Triclinic Ca2LaRuO6 from first principles

Ca2LaRuO6 was derived from Ba2LaRuO6 (P-1) by replacing Ba by Ca.

Our DFT code relaxed the cell in r2SCAN, with our DFT code's soft PAW datasets, plane waves to 500 eV, Gaussian smearing of 0.02 eV. A copy was also relaxed with the hybrid HSE06 (our DFT code) and PBEsol (our DFT code).

Computing times, on virtual CPUs of a shared AMD EPYC server
Method | k-points | One run
r2SCAN (our DFT code) | 5×5×5 | 1.8 min on 1 CPU
r2SCAN (VASP) | 5×5×5 | not given
PBEsol (our DFT code) | 5×5×5 | 70 s on 1 CPU
r2SCAN+SOC (VASP) | 5×5×5 | not given
MS-B86bl (VASP) | 5×5×5 | not given
mBJ (VASP) | 5×5×5 | not given
HSE06 (our DFT code) | 3×3×3 | 74 s on 1 CPU
B3PW91 (VASP) | 3×3×3 | not given
One run is the wall time to compute the 10-atom cell from scratch, at fixed geometry with those k-points, plus any analysis of its bands, orbitals and charges, which differs between methods. Semilocal runs correct the energies, forces and stresses of HSE06 (our DFT code) for a coarse k-mesh, and a single run's time leaves them out.

A machine-learned potential finds that this structure, once disturbed, distorts and gains at least 29 meV per atom. The HSE06 k-mesh is coarse, which can put its gap about 0.05 eV off. Bulk Ca2LaRuO6 was computed with parallel spins. At its relaxed geometry under PBEsol, the lower of two antiparallel starts ends about 50 meV per magnetic atom lower, so the moment, gap and stability given are not the ground state's.

data_Ca2LaRuO6
_symmetry_space_group_name_H-M 'P-1'
_symmetry_Int_Tables_number 2
_cell_length_a 5.619
_cell_length_b 5.778
_cell_length_c 5.785
_cell_angle_alpha 62.33
_cell_angle_beta 62.45
_cell_angle_gamma 61.33
loop_
_atom_site_label
_atom_site_fract_x
_atom_site_fract_y
_atom_site_fract_z
O1 0.1953 0.6496 0.3447
O2 0.6689 0.1842 0.3629
O3 0.2745 0.2949 0.8477
Ru1 0.5 0.5 0.5
Ca1 0.2315 0.2563 0.2902
La1 0 0 0

Property | Method and value
Band gap (eV) | r2SCAN gives 0.97, HSE06 gives 2.21, PBEsol gives 0.11
Formation energy (eV/atom) | r2SCAN gives −2.599, HSE06 gives −2.422, PBEsol gives −2.408
Spin moment per atom (μB) | r2SCAN gives 0.30, HSE06 gives 0.30, PBEsol gives 0.30
Volume per atom (Å³) | r2SCAN gives 13.89, HSE06 gives 13.80, PBEsol gives 13.65

In r2SCAN the valence edge is mainly O p and Ru d; the conduction edge is mainly Ru d. PBEsol+DMFT in the program w2dynamics has no result, as its self-consistent loop didn't settle.

At 0 K, r2SCAN finds no imaginary vibration at the zone centre, though PBEsol finds almost no stiffness against one strain. The machine-learned potential SevenNet-l3i5+D3(BJ) relaxes the crystal into a higher symmetry, or very nearly so.